Relaxed structures: Ta2Mo4CN5

In Ta2Mo4CN5, every Mo atom was replaced by Zr or W. Each began in the structure of Ta2Mo4CN5, and the atoms and the lattice relaxed within its symmetry.

Ta2Zr4CN5 (P3m1), relaxed in PBE (VASP):
{"group": "P3m1", "cell": {"a": 3.135, "c": 17.228}, "sites": [["C", "1b", "1/3", "2/3", 0.576], ["N", "1b", "1/3", "2/3", 0.2451], ["N", "1b", "1/3", "2/3", 0.9164], ["N", "1c", "2/3", "1/3", 0.0895], ["N", "1c", "2/3", "1/3", 0.4222], ["N", "1c", "2/3", "1/3", 0.7493], ["Ta", "1a", 0, 0, 0.1675], ["Ta", "1a", 0, 0, 0.5014], ["Zr", "1a", 0, 0, 0.0004], ["Zr", "1a", 0, 0, 0.3348], ["Zr", "1a", 0, 0, 0.6647], ["Zr", "1a", 0, 0, 0.8325]]}

Ta2W4CN5 (P3m1), relaxed in PBE (VASP):
{"group": "P3m1", "cell": {"a": 2.888, "c": 17.506}, "sites": [["C", "1b", "1/3", "2/3", 0.5869], ["N", "1b", "1/3", "2/3", 0.2503], ["N", "1b", "1/3", "2/3", 0.9166], ["N", "1c", "2/3", "1/3", 0.0809], ["N", "1c", "2/3", "1/3", 0.4147], ["N", "1c", "2/3", "1/3", 0.7523], ["Ta", "1a", 0, 0, 0.1656], ["Ta", "1a", 0, 0, 0.5012], ["W", "1a", 0, 0, 0.3327], ["W", "1a", 0, 0, "2/3"], ["W", "1a", 0, 0, 0.8335], ["W", "1a", 0, 0, 0.9986]]}

Ta2Zr4CN5 (P3m1), held on the lattice of Ta2Mo4CN5, relaxed in r2SCAN (VASP):
{"group": "P3m1", "cell": {"a": 2.889, "c": 17.225}, "sites": [["C", "1b", "1/3", "2/3", 0.5767], ["N", "1b", "1/3", "2/3", 0.2457], ["N", "1b", "1/3", "2/3", 0.9162], ["N", "1c", "2/3", "1/3", 0.089], ["N", "1c", "2/3", "1/3", 0.4215], ["N", "1c", "2/3", "1/3", 0.7499], ["Ta", "1a", 0, 0, 0.1673], ["Ta", "1a", 0, 0, 0.5007], ["Zr", "1a", 0, 0, 0.0003], ["Zr", "1a", 0, 0, 0.3343], ["Zr", "1a", 0, 0, 0.6655], ["Zr", "1a", 0, 0, 0.833]]}

Ta2Zr4CN5 (P3m1), held on the lattice of Ta2Mo4CN5, relaxed in PBE (VASP):
{"group": "P3m1", "cell": {"a": 2.897, "c": 17.27}, "sites": [["C", "1b", "1/3", "2/3", 0.5771], ["N", "1b", "1/3", "2/3", 0.2458], ["N", "1b", "1/3", "2/3", 0.9165], ["N", "1c", "2/3", "1/3", 0.0888], ["N", "1c", "2/3", "1/3", 0.421], ["N", "1c", "2/3", "1/3", 0.75], ["Ta", "1a", 0, 0, 0.1672], ["Ta", "1a", 0, 0, 0.5003], ["Zr", "1a", 0, 0, 0.0003], ["Zr", "1a", 0, 0, 0.3341], ["Zr", "1a", 0, 0, 0.6657], ["Zr", "1a", 0, 0, 0.8331]]}
